Relaxed structures: MoF6

Hydrostatic pressure was applied to MoF6. The atoms and the lattice relaxed at each pressure.

MoF6 (P-31m), relaxed in HSE06+D3 (VASP) (doubtful: two programs disagree under rev-vdW-DF2):
{"group": "P-31m", "cell": {"a": 5.07, "c": 4.79}, "sites": [["F", "6k", 0, 0.2931, 0.22], ["Mo", "1a", 0, 0, 0]]}

MoF6 (P-31m), relaxed in rev-vdW-DF2 (Quantum ESPRESSO) (doubtful: two programs disagree under rev-vdW-DF2):
{"group": "P-31m", "cell": {"a": 5.036, "c": 4.747}, "sites": [["F", "6k", 0, 0.2987, 0.2248], ["Mo", "1a", 0, 0, 0]]}

MoF6 (P-31m), relaxed in vdW-DF2 (VASP):
{"group": "P-31m", "cell": {"a": 5.003, "c": 4.707}, "sites": [["F", "6k", 0, 0.3058, 0.2308], ["Mo", "1a", 0, 0, 0]]}

MoF6 (P-31m), at 0.5 GPa, relaxed in HSE06+D3 (VASP):
{"group": "P-31m", "cell": {"a": 4.984, "c": 4.698}, "sites": [["F", "6k", 0, 0.298, 0.2244], ["Mo", "1a", 0, 0, 0]]}

MoF6 (P-31m), at 0.5 GPa, relaxed in rev-vdW-DF2 (Quantum ESPRESSO):
{"group": "P-31m", "cell": {"a": 4.956, "c": 4.662}, "sites": [["F", "6k", 0, 0.3033, 0.2289], ["Mo", "1a", 0, 0, 0]]}

MoF6 (P-31m), at 0.5 GPa, relaxed in r2SCAN+D3(BJ) (VASP):
{"group": "P-31m", "cell": {"a": 4.838, "c": 4.556}, "sites": [["F", "6k", 0, 0.3093, 0.2333], ["Mo", "1a", 0, 0, 0]]}

MoF6 (P-31m), at 0.5 GPa, relaxed in vdW-DF2 (VASP):
{"group": "P-31m", "cell": {"a": 4.95, "c": 4.651}, "sites": [["F", "6k", 0, 0.3089, 0.2335], ["Mo", "1a", 0, 0, 0]]}

MoF6 (P-31m), at 1 GPa, relaxed in HSE06+D3 (VASP):
{"group": "P-31m", "cell": {"a": 4.93, "c": 4.643}, "sites": [["F", "6k", 0, 0.3011, 0.227], ["Mo", "1a", 0, 0, 0]]}

MoF6 (P-31m), at 1 GPa, relaxed in rev-vdW-DF2 (Quantum ESPRESSO):
{"group": "P-31m", "cell": {"a": 4.899, "c": 4.604}, "sites": [["F", "6k", 0, 0.3066, 0.2318], ["Mo", "1a", 0, 0, 0]]}

MoF6 (P-31m), at 1 GPa, relaxed in r2SCAN+D3(BJ) (VASP):
{"group": "P-31m", "cell": {"a": 4.799, "c": 4.517}, "sites": [["F", "6k", 0, 0.3117, 0.2353], ["Mo", "1a", 0, 0, 0]]}

MoF6 (P-31m), at 1 GPa, relaxed in vdW-DF2 (VASP):
{"group": "P-31m", "cell": {"a": 4.908, "c": 4.609}, "sites": [["F", "6k", 0, 0.3113, 0.2356], ["Mo", "1a", 0, 0, 0]]}

MoF6 (P-31m), at 1.5 GPa, relaxed in HSE06+D3 (VASP):
{"group": "P-31m", "cell": {"a": 4.885, "c": 4.599}, "sites": [["F", "6k", 0, 0.3037, 0.2292], ["Mo", "1a", 0, 0, 0]]}

MoF6 (P-31m), at 1.5 GPa, relaxed in rev-vdW-DF2 (Quantum ESPRESSO):
{"group": "P-31m", "cell": {"a": 4.854, "c": 4.56}, "sites": [["F", "6k", 0, 0.3093, 0.234], ["Mo", "1a", 0, 0, 0]]}

MoF6 (P-31m), at 1.5 GPa, relaxed in r2SCAN+D3(BJ) (VASP):
{"group": "P-31m", "cell": {"a": 4.766, "c": 4.484}, "sites": [["F", "6k", 0, 0.3138, 0.237], ["Mo", "1a", 0, 0, 0]]}

MoF6 (P-31m), at 1.5 GPa, relaxed in vdW-DF2 (VASP):
{"group": "P-31m", "cell": {"a": 4.874, "c": 4.575}, "sites": [["F", "6k", 0, 0.3133, 0.2373], ["Mo", "1a", 0, 0, 0]]}

MoF6 (P-31m), at 2 GPa, relaxed in HSE06+D3 (VASP) (doubtful: two programs disagree under rev-vdW-DF2):
{"group": "P-31m", "cell": {"a": 4.844, "c": 4.564}, "sites": [["F", "6k", 0, 0.3062, 0.231], ["Mo", "1a", 0, 0, 0]]}

MoF6 (P-31m), at 2 GPa, relaxed in rev-vdW-DF2 (Quantum ESPRESSO) (doubtful: two programs disagree under rev-vdW-DF2):
{"group": "P-31m", "cell": {"a": 4.817, "c": 4.524}, "sites": [["F", "6k", 0, 0.3115, 0.2358], ["Mo", "1a", 0, 0, 0]]}

MoF6 (P-31m), at 2 GPa, relaxed in r2SCAN+D3(BJ) (VASP) (doubtful: two programs disagree under rev-vdW-DF2):
{"group": "P-31m", "cell": {"a": 4.738, "c": 4.456}, "sites": [["F", "6k", 0, 0.3155, 0.2385], ["Mo", "1a", 0, 0, 0]]}

MoF6 (P-31m), at 2 GPa, relaxed in vdW-DF2 (VASP):
{"group": "P-31m", "cell": {"a": 4.843, "c": 4.548}, "sites": [["F", "6k", 0, 0.3152, 0.2387], ["Mo", "1a", 0, 0, 0]]}
